Relaxed structures: CaLaNiCu

Films of CaLaNiCu with (110) faces were cut to different thicknesses. Each has the bulk's composition, and bare surfaces. Indices refer to the conventional cell of the ordered crystal (Amm2). The in-plane lattice was held at the bulk's, and all atoms relaxed.

The (110) surface of CaLaNiCu (Amm2), 4.3 Å film, relaxed in r2SCAN:
12
Lattice="11.2517 0 0 0 5.7505 0 0 0 15.838" pbc="T T F"
Ca 5.585 1.943 6.276
La 8.114 4.872 6.328
Cu 5.021 4.702 7.075
Ni 8.532 1.733 7.349
Ca 0.016 2.764 7.919
Ni 3.456 2.764 7.919
La 2.503 5.639 7.919
Cu 10.435 5.639 7.919
Ni 8.532 3.795 8.489
Cu 5.021 0.826 8.763
La 8.114 0.656 9.51
Ca 5.585 3.585 9.562

The (110) surface of CaLaNiCu (Amm2), 4.3 Å film, relaxed in PBEsol:
12
Lattice="11.0377 0 0 0 5.6803 0 0 0 15.838" pbc="T T F"
Ca 5.482 1.892 6.292
La 7.946 4.763 6.349
Cu 4.94 4.635 7.063
Ni 8.38 1.705 7.296
Ca 0.021 2.73 7.919
Ni 3.372 2.73 7.919
La 2.444 5.57 7.919
Cu 10.232 5.57 7.919
Ni 8.38 3.756 8.542
Cu 4.94 0.825 8.775
La 7.946 0.698 9.489
Ca 5.482 3.569 9.546

The (110) surface of CaLaNiCu (Amm2), 5.7 Å film, relaxed in r2SCAN:
16
Lattice="11.2517 0 0 0 5.7505 0 0 0 17.257" pbc="T T F"
La 8.254 5.414 5.932
Ni 8.254 2.252 6.96
Ca 5.443 2.742 6.997
Ca 11.064 2.742 6.997
Cu 6.067 5.633 7.856
Cu 10.44 5.633 7.856
La 2.628 5.699 7.956
Ni 8.254 4.233 8.197
Ni 2.628 2.677 9.06
La 8.254 1.211 9.301
Cu 0.441 1.277 9.401
Cu 4.814 1.277 9.401
Ca 5.438 4.168 10.26
Ca 11.069 4.168 10.26
Ni 2.628 4.658 10.297
La 2.628 1.496 11.325

The (110) surface of CaLaNiCu (Amm2), 5.7 Å film, relaxed in PBEsol:
16
Lattice="11.0377 0 0 0 5.6803 0 0 0 17.257" pbc="T T F"
La 8.097 5.287 5.948
Ni 8.097 2.173 6.931
Ca 5.324 2.709 7.019
Ca 10.869 2.709 7.019
Cu 5.948 5.564 7.836
Cu 10.246 5.564 7.836
La 2.578 5.636 7.972
Ni 8.097 4.149 8.233
Ni 2.578 2.676 9.024
La 8.097 1.189 9.285
Cu 0.429 1.262 9.421
Cu 4.727 1.262 9.421
Ca 5.35 4.117 10.238
Ca 10.843 4.117 10.238
Ni 2.578 4.653 10.326
La 2.578 1.539 11.309

The (110) surface of CaLaNiCu (Amm2), 7.1 Å film, relaxed in r2SCAN:
20
Lattice="11.2517 0 0 0 5.7505 0 0 0 18.676" pbc="T T F"
Ca 5.623 1.36 6.407
La 8.143 4.226 6.632
Cu 4.823 4.176 6.657
Ni 8.659 1.329 6.807
Ca 0.044 2.717 7.784
Ni 3.352 2.781 8.05
La 2.468 5.611 8.001
Cu 10.402 5.648 7.968
Cu 4.735 1.271 9.338
La 8.095 1.271 9.338
Ca 5.623 4.146 9.338
Ni 8.96 4.146 9.338
Ni 3.352 5.511 10.626
Cu 10.402 2.644 10.708
La 2.468 2.681 10.675
Ca 0.044 5.575 10.892
Ni 8.659 1.213 11.869
Cu 4.823 4.116 12.019
La 8.143 4.066 12.044
Ca 5.623 1.181 12.269

The (110) surface of CaLaNiCu (Amm2), 7.1 Å film, relaxed in PBEsol:
20
Lattice="11.0377 0 0 0 5.6803 0 0 0 18.676" pbc="T T F"
Ca 5.512 1.383 6.433
Cu 4.748 4.177 6.676
La 7.987 4.211 6.663
Ni 8.494 1.351 6.816
Ca 0.049 2.709 7.79
La 2.418 5.557 8.024
Cu 10.222 5.609 7.999
Ni 3.263 2.76 8.051
Cu 4.668 1.255 9.338
La 7.927 1.255 9.338
Ca 5.525 4.095 9.338
Ni 8.763 4.095 9.338
Ni 3.263 5.431 10.625
La 2.418 2.633 10.652
Cu 10.222 2.582 10.677
Ca 0.049 5.481 10.886
Ni 8.494 1.159 11.86
Cu 4.748 4.013 12
La 7.987 3.979 12.013
Ca 5.512 1.127 12.243

The (110) surface of CaLaNiCu (Amm2), 8.5 Å film, relaxed in r2SCAN:
24
Lattice="11.2517 0 0 0 5.7505 0 0 0 20.0951" pbc="T T F"
Ca 5.576 1.386 6.438
La 8.062 4.265 6.642
Ni 8.617 1.378 6.824
Cu 4.87 4.192 6.759
Ca 0.051 2.728 7.701
Cu 10.378 5.669 7.82
La 2.549 5.59 8.005
Ni 3.387 2.752 8.061
Ni 8.963 4.141 9.246
La 8.081 1.288 9.344
Cu 4.76 1.25 9.411
Ca 5.62 4.14 9.476
Ca 11.246 5.534 10.619
Cu 10.385 2.674 10.684
La 2.455 2.636 10.751
Ni 3.337 5.533 10.849
Ni 9.013 1.172 12.034
La 8.175 4.083 12.09
Cu 4.753 4.005 12.275
Ca 5.677 1.195 12.394
Ni 2.992 2.546 13.271
Cu 10.496 5.482 13.336
La 2.436 5.409 13.453
Ca 11.202 2.537 13.657

The (110) surface of CaLaNiCu (Amm2), 8.5 Å film, relaxed in PBEsol:
24
Lattice="11.0377 0 0 0 5.6803 0 0 0 20.0951" pbc="T T F"
Ca 5.472 1.406 6.481
La 7.913 4.243 6.679
Ni 8.45 1.405 6.844
Cu 4.781 4.191 6.777
Ca 0.056 2.728 7.728
Cu 10.202 5.628 7.849
La 2.49 5.554 8.033
Ni 3.288 2.736 8.072
Ni 8.774 4.094 9.261
Cu 4.692 1.239 9.415
La 7.926 1.265 9.363
Ca 5.522 4.09 9.467
Ca 0.003 5.465 10.628
La 2.407 2.611 10.732
Cu 10.211 2.636 10.68
Ni 3.255 5.462 10.834
Ni 8.807 1.14 12.023
La 8.009 4.002 12.062
Cu 4.683 3.927 12.246
Ca 5.575 1.147 12.367
Ni 2.931 2.47 13.251
Cu 10.3 5.365 13.318
La 2.394 5.312 13.416
Ca 10.991 2.47 13.614
